Monoclinic AlInGa6As2Sb6 from first principles

AlInGa6As2Sb6 was modelled from InGa3PSb3 (P3m1; itself made from GaSb by substitution) by replacing P by As, then replacing 50% of the In by Al in an ordered pattern.

Structure relaxed by r2SCAN in the program VASP. Relaxed separately: PBEsol (VASP) and the machine-learned potential PET-MAD-S 1.6.

Computing times, on virtual CPUs of a shared Intel Xeon server
Method | k-points | One run
r2SCAN (VASP) | 7×7×7 | 8.1 min on 16 CPUs
PBEsol (VASP) | 7×7×7 | 4 min on 16 CPUs
PET-MAD-S 1.6 | n/a | under 1 s on 1 CPU
One run is the wall time to compute the 16-atom cell from scratch, at fixed geometry with those k-points, plus any analysis of its bands, orbitals and charges, which differs between methods.

The density of states is a broadened average over interpolated bands, and can be 20% or more from the value at the Fermi level itself.

The crystal is monoclinic (Cm). Its primitive cell in POSCAR format:
AlInGa6As2Sb6
1.0
-4.2862 0 0
0 7.4265 0.0001
2.1431 -3.7134 -14.1686
As Ga Al In Sb
2 6 1 1 6
Direct
0.9054 0.24 0.8109
0.4058 0.7373 0.8116
0.3802 0.0468 0.7605
0.8794 0.5455 0.7587
0.9927 0.3292 0.9853
0.4934 0.8238 0.9869
0.7527 0.0848 0.5055
0.2538 0.5892 0.5075
0.1234 0.7901 0.2467
0.622 0.2878 0.244
0.286 0.9538 0.5719
0.7849 0.4511 0.5697
0.028 0.6948 0.0561
0.5233 0.1899 0.0466
0.6587 0.9806 0.3175
0.1605 0.5054 0.3209

At 0 K, PET-MAD-S 1.6 finds no imaginary vibration in a supercell of 32 atoms.

Formation energy (eV/atom): r2SCAN gives −0.236, PBEsol gives −0.113, PET-MAD-S 1.6 gives −0.241
Volume per atom (Å³): r2SCAN gives 28.19, PBEsol gives 27.89, PET-MAD-S 1.6 gives 28.20
Bulk modulus (GPa): PET-MAD-S 1.6 gives 51
Density of states within 0.4 eV of E_F (states/eV per atom): r2SCAN gives 0.05, PBEsol gives 0.07

It has no band gap in r2SCAN.